Relaxed structures: HfSn2PtS8

In HfSn2PtS8, one S atom in 24 (site 6 of 8) was replaced by Se or Br. All runs used one cell of 36 atoms, in which the atoms and the lattice relaxed.

HfSn2PtS8 (P3m1), relaxed in rVV10 (our DFT code):
{"group": "P3m1", "cell": {"a": 3.685, "c": 22.962}, "sites": [["Hf", "1c", "2/3", "1/3", 0.8129], ["Pt", "1c", "2/3", "1/3", 0.3139], ["S", "1a", 0, 0, 0.0041], ["S", "1a", 0, 0, 0.2609], ["S", "1a", 0, 0, 0.4879], ["S", "1a", 0, 0, 0.7498], ["S", "1b", "1/3", "2/3", 0.3665], ["S", "1b", "1/3", "2/3", 0.8758], ["S", "1c", "2/3", "1/3", 0.1354], ["S", "1c", "2/3", "1/3", 0.6192], ["Sn", "1b", "1/3", "2/3", 0.0698], ["Sn", "1b", "1/3", "2/3", 0.5537]]}

HfSn2PtS8 (P3m1), relaxed in LDA (VASP):
{"group": "P3m1", "cell": {"a": 3.591, "c": 22.302}, "sites": [["Hf", "1c", "2/3", "1/3", 0.1866], ["Pt", "1c", "2/3", "1/3", 0.6853], ["S", "1a", 0, 0, 0.2508], ["S", "1a", 0, 0, 0.5146], ["S", "1a", 0, 0, 0.7382], ["S", "1a", 0, 0, 0.9968], ["S", "1b", "1/3", "2/3", 0.1226], ["S", "1b", "1/3", "2/3", 0.6329], ["S", "1c", "2/3", "1/3", 0.3811], ["S", "1c", "2/3", "1/3", 0.8634], ["Sn", "1b", "1/3", "2/3", 0.4477], ["Sn", "1b", "1/3", "2/3", 0.93]]}

HfSn2PtS8 (P3m1), relaxed in vdW-DF3-opt2 (Quantum ESPRESSO):
{"group": "P3m1", "cell": {"a": 3.636, "c": 22.843}, "sites": [["Hf", "1b", "1/3", "2/3", 0.813], ["Pt", "1b", "1/3", "2/3", 0.3141], ["S", "1a", 0, 0, 0.0042], ["S", "1a", 0, 0, 0.2616], ["S", "1a", 0, 0, 0.4875], ["S", "1a", 0, 0, 0.7496], ["S", "1b", "1/3", "2/3", 0.1355], ["S", "1b", "1/3", "2/3", 0.6189], ["S", "1c", "2/3", "1/3", 0.3662], ["S", "1c", "2/3", "1/3", 0.8762], ["Sn", "1c", "2/3", "1/3", 0.0699], ["Sn", "1c", "2/3", "1/3", 0.5533]]}

Se substituting for S (site 6 of 8) in HfSn2PtS8 (P3m1), 1 in 24, relaxed in r2SCAN+rVV10 (our DFT code):
{"group": "P31m", "cell": {"a": 6.281, "c": 23.323}, "sites": [["Hf", "1a", 0, 0, 0.8148], ["Hf", "2b", "1/3", "2/3", 0.8145], ["Pt", "1a", 0, 0, 0.3126], ["Pt", "2b", "1/3", "2/3", 0.3126], ["S", "1a", 0, 0, 0.133], ["S", "2b", "1/3", "2/3", 0.133], ["S", "2b", "1/3", "2/3", 0.6157], ["S", "3c", 0, 0.3334, 0.3635], ["S", "3c", 0, 0.3335, 0.8763], ["S", "3c", 0, 0.6666, 0.7528], ["S", "3c", 0, 0.6667, 0.0064], ["S", "3c", 0, 0.6667, 0.2615], ["S", "3c", 0, 0.6676, 0.489], ["Se", "1a", 0, 0, 0.6223], ["Sn", "3c", 0, 0.3333, 0.0698], ["Sn", "3c", 0, 0.3361, 0.5524]]}

Se substituting for S (site 6 of 8) in HfSn2PtS8 (P3m1), 1 in 24, relaxed in rVV10 (our DFT code):
{"group": "P31m", "cell": {"a": 6.394, "c": 23.034}, "sites": [["Hf", "1a", 0, 0, 0.8149], ["Hf", "2b", "1/3", "2/3", 0.8142], ["Pt", "1a", 0, 0, 0.3131], ["Pt", "2b", "1/3", "2/3", 0.3131], ["S", "1a", 0, 0, 0.1355], ["S", "2b", "1/3", "2/3", 0.1355], ["S", "2b", "1/3", "2/3", 0.6171], ["S", "3c", 0, 0.3333, 0.3654], ["S", "3c", 0, 0.3337, 0.877], ["S", "3c", 0, 0.6667, 0.2604], ["S", "3c", 0, 0.6667, 0.0049], ["S", "3c", 0, 0.6668, 0.7516], ["S", "3c", 0, 0.6674, 0.4861], ["Se", "1a", 0, 0, 0.6241], ["Sn", "3c", 0, 0.3333, 0.0703], ["Sn", "3c", 0, 0.3364, 0.5517]]}

Se substituting for S (site 6 of 8) in HfSn2PtS8 (P3m1), 1 in 24, relaxed in LDA (VASP):
{"group": "P31m", "cell": {"a": 6.23, "c": 22.367}, "sites": [["Hf", "1a", 0, 0, 0.8153], ["Hf", "2b", "1/3", "2/3", 0.8145], ["Pt", "1a", 0, 0, 0.3141], ["Pt", "2b", "1/3", "2/3", 0.3141], ["S", "1a", 0, 0, 0.1369], ["S", "2b", "1/3", "2/3", 0.1369], ["S", "2b", "1/3", "2/3", 0.6166], ["S", "3c", 0, 0.3334, 0.3662], ["S", "3c", 0, 0.3338, 0.8783], ["S", "3c", 0, 0.6667, 0.0041], ["S", "3c", 0, 0.6667, 0.2615], ["S", "3c", 0, 0.6671, 0.7508], ["S", "3c", 0, 0.6676, 0.4836], ["Se", "1a", 0, 0, 0.6236], ["Sn", "3c", 0, 0.3333, 0.0706], ["Sn", "3c", 0, 0.336, 0.5503]]}

Se substituting for S (site 6 of 8) in HfSn2PtS8 (P3m1), 1 in 24, relaxed in vdW-DF3-opt2 (Quantum ESPRESSO):
{"group": "P31m", "cell": {"a": 6.308, "c": 22.91}, "sites": [["Hf", "1a", 0, 0, 0.815], ["Hf", "2b", "1/3", "2/3", 0.8145], ["Pt", "1a", 0, 0, 0.3133], ["Pt", "2b", "1/3", "2/3", 0.3133], ["S", "1a", 0, 0, 0.1359], ["S", "2b", "1/3", "2/3", 0.1359], ["S", "2b", "1/3", "2/3", 0.6165], ["S", "3c", 0, 0.3334, 0.365], ["S", "3c", 0, 0.3336, 0.8776], ["S", "3c", 0, 0.6667, 0.0051], ["S", "3c", 0, 0.6667, 0.2611], ["S", "3c", 0, 0.6667, 0.7515], ["S", "3c", 0, 0.6675, 0.4854], ["Se", "1a", 0, 0, 0.6233], ["Sn", "3c", 0, "1/3", 0.0706], ["Sn", "3c", 0, 0.3362, 0.5511]]}

Br substituting for S (site 6 of 8) in HfSn2PtS8 (P3m1), 1 in 24, spin-polarized, relaxed in r2SCAN+rVV10 (our DFT code):
{"group": "P31m", "cell": {"a": 6.295, "c": 23.337}, "sites": [["Br", "1a", 0, 0, 0.6266], ["Hf", "1a", 0, 0, 0.816], ["Hf", "2b", "1/3", "2/3", 0.8158], ["Pt", "1a", 0, 0, 0.3128], ["Pt", "2b", "1/3", "2/3", 0.3125], ["S", "1a", 0, 0, 0.1335], ["S", "2b", "1/3", "2/3", 0.1335], ["S", "2b", "1/3", "2/3", 0.6149], ["S", "3c", 0, 0.3334, 0.8773], ["S", "3c", 0, 0.3341, 0.3632], ["S", "3c", 0, 0.6664, 0.7541], ["S", "3c", 0, 0.6667, 0.0072], ["S", "3c", 0, 0.6672, 0.2617], ["S", "3c", 0, 0.6755, 0.4867], ["Sn", "3c", 0, 0.3333, 0.0704], ["Sn", "3c", 0, 0.3491, 0.5488]]}

Br substituting for S (site 6 of 8) in HfSn2PtS8 (P3m1), 1 in 24, spin-polarized, relaxed in rVV10 (our DFT code):
{"group": "P31m", "cell": {"a": 6.408, "c": 23.118}, "sites": [["Br", "1a", 0, 0, 0.6286], ["Hf", "1a", 0, 0, 0.8165], ["Hf", "2b", "1/3", "2/3", 0.8161], ["Pt", "1a", 0, 0, 0.3128], ["Pt", "2b", "1/3", "2/3", 0.3124], ["S", "1a", 0, 0, 0.1359], ["S", "2b", "1/3", "2/3", 0.1359], ["S", "2b", "1/3", "2/3", 0.616], ["S", "3c", 0, 0.3334, 0.8784], ["S", "3c", 0, 0.3344, 0.3645], ["S", "3c", 0, 0.6663, 0.7537], ["S", "3c", 0, 0.6667, 0.0059], ["S", "3c", 0, 0.6673, 0.2602], ["S", "3c", 0, 0.6753, 0.4837], ["Sn", "3c", 0, 0.3333, 0.071], ["Sn", "3c", 0, 0.3493, 0.5477]]}

Br substituting for S (site 6 of 8) in HfSn2PtS8 (P3m1), 1 in 24, spin-polarized, relaxed in LDA (VASP):
{"group": "P31m", "cell": {"a": 6.24, "c": 22.415}, "sites": [["Br", "1a", 0, 0, 0.6276], ["Hf", "1a", 0, 0, 0.8165], ["Hf", "2b", "1/3", "2/3", 0.8161], ["Pt", "1a", 0, 0, 0.3141], ["Pt", "2b", "1/3", "2/3", 0.3135], ["S", "1a", 0, 0, 0.1372], ["S", "2b", "1/3", "2/3", 0.1372], ["S", "2b", "1/3", "2/3", 0.6157], ["S", "3c", 0, 0.3336, 0.8796], ["S", "3c", 0, 0.3347, 0.3656], ["S", "3c", 0, 0.6666, 0.7525], ["S", "3c", 0, 0.6667, 0.0048], ["S", "3c", 0, 0.6675, 0.2614], ["S", "3c", 0, 0.6737, 0.4815], ["Sn", "3c", 0, 0.3333, 0.071], ["Sn", "3c", 0, 0.3473, 0.5468]]}
